Relaxed structures: Sc3In2AlN6

One point defect at a time was put into Sc3In2AlN6: N vacancy (site 4 of 6); Sc vacancy (site 2 of 3); In vacancy (site 2 of 2). The perfect cell has 36 atoms. Its lattice was held, and the atoms relaxed.

A neutral N vacancy (site 4 of 6) in Sc3In2AlN6 (P3m1), 36-atom cell, spin-polarized, relaxed in PBE (VASP):
{"group": "P31m", "cell": {"a": 6.045, "c": 16.372}, "sites": [["Al", "3c", 0, 0.6335, 0.504], ["In", "1a", 0, 0, 0.3466], ["In", "1a", 0, 0, 0.9973], ["In", "2b", "1/3", "2/3", 0.3415], ["In", "2b", "1/3", "2/3", 0.9963], ["N", "1a", 0, 0, 0.211], ["N", "1a", 0, 0, 0.863], ["N", "2b", "1/3", "2/3", 0.2079], ["N", "2b", "1/3", "2/3", 0.5338], ["N", "2b", "1/3", "2/3", 0.8605], ["N", "3c", 0, 0.6641, 0.3895], ["N", "3c", 0, 0.6661, 0.0427], ["N", "3c", 0, 0.6706, 0.6988], ["Sc", "1a", 0, 0, 0.6577], ["Sc", "2b", "1/3", "2/3", 0.6642], ["Sc", "3c", 0, 0.668, 0.1718], ["Sc", "3c", 0, 0.6689, 0.8276]]}

A neutral In vacancy (site 2 of 2) in Sc3In2AlN6 (P3m1), 36-atom cell, spin-polarized, relaxed in PBE (VASP):
{"group": "P31m", "cell": {"a": 6.045, "c": 16.372}, "sites": [["Al", "3c", 0, 0.6696, 0.5078], ["In", "1a", 0, 0, 0.0002], ["In", "2b", "1/3", "2/3", 0.3383], ["In", "2b", "1/3", "2/3", 0.9944], ["N", "1a", 0, 0, 0.1931], ["N", "1a", 0, 0, 0.5338], ["N", "1a", 0, 0, 0.8626], ["N", "2b", "1/3", "2/3", 0.2074], ["N", "2b", "1/3", "2/3", 0.5367], ["N", "2b", "1/3", "2/3", 0.8592], ["N", "3c", 0, 0.6373, 0.3934], ["N", "3c", 0, 0.6622, 0.0397], ["N", "3c", 0, 0.6684, 0.6997], ["Sc", "1a", 0, 0, 0.6648], ["Sc", "2b", "1/3", "2/3", 0.6659], ["Sc", "3c", 0, 0.6684, 0.1702], ["Sc", "3c", 0, 0.6684, 0.8286]]}
